Relaxed structures: RuCo3Si4

The amount of Bi in RuCo3Si4 was varied, by putting it in place of one Si atom (next to 5 Co, 2 Ru and 6 Si) in cells of 32, 16 and 8 atoms. In each cell the atoms and the lattice relaxed.

Bi substituting for Si (next to 5 Co, 2 Ru and 6 Si) in RuCo3Si4 (R3), 6.25% Bi, spin-polarized, relaxed in PBE:
32
Lattice="-0.0042 7.5006 2.6975 6.4859 -3.7301 2.6303 6.4769 3.72 -2.6226" pbc="T T T"
Co 7.404 1.284 -0.881
Si 3.262 1.872 -0.006
Si 9.654 1.88 -0.002
Si 6.58 7.598 0.062
Ru 6.575 3.644 0.217
Si 12.395 1.401 0.778
Si 1.595 -0.198 0.864
Si 8.077 -0.232 0.899
Si 5.897 1.476 0.949
Si 8.718 4.41 0.886
Bi 4.84 5.439 0.876
Si 11.301 5.375 0.942
Si 5.504 9.944 0.941
Si 5.457 -1.235 0.964
Si 2.177 4.266 0.953
Si 9.147 7.112 0.958
Co 10.391 0.395 1.547
Co 10.486 3.246 1.607
Co 3.917 0.46 1.708
Co 1.657 1.997 1.668
Co 7.258 6.112 1.745
Co 8.147 1.938 1.793
Co 4.095 3.098 1.778
Co 0.677 6.046 1.777
Co 4.954 7.771 1.868
Si 6.524 3.662 2.653
Ru 6.426 -0.016 2.923
Ru 9.736 5.617 2.925
Ru 3.183 5.653 2.962
Si 9.023 3.437 3.549
Co 4.924 3.867 4.33
Co 7.366 5.077 4.305

Bi substituting for Si (next to 5 Co, 2 Ru and 6 Si) in RuCo3Si4 (R3), 12.5% Bi, spin-polarized, relaxed in PBE:
16
Lattice="-3.3013 5.6959 0.0754 -3.2953 -5.6923 -0.0961 0.015 3.8776 5.3967" pbc="T T T"
Ru -3.376 -1.922 0.298
Si -0.557 1.471 0.849
Si -4.981 -0.232 0.87
Si -4.388 4.472 1.001
Co -2.568 3.301 1.574
Co -2.631 0.42 1.654
Co -4.883 2.002 1.732
Si -3.184 -1.73 2.659
Ru -3.226 5.668 2.929
Si -4.343 0.616 3.604
Bi -1.658 1.807 3.556
Si -3.957 3.513 3.586
Co -2.332 -0.576 4.421
Co -5.764 2.405 4.355
Co -1.554 4.138 4.54
Si -3.252 5.696 5.38

Bi substituting for Si (next to 5 Co, 2 Ru and 6 Si) in RuCo3Si4 (R3), 25% Bi, spin-polarized, relaxed in PBE:
8
Lattice="3.401 1.8863 2.721 -3.7224 2.1152 2.9507 0.0384 -3.6817 2.611" pbc="T T T"
Ru -0.133 0.013 3.037
Si -0.628 -2.236 3.575
Si 2.142 0.673 3.741
Bi -1.933 1.953 3.78
Co -3.121 -0.263 4.453
Co 0.7 2.399 4.476
Co 1.581 -1.514 4.639
Si 0.26 0.254 5.43
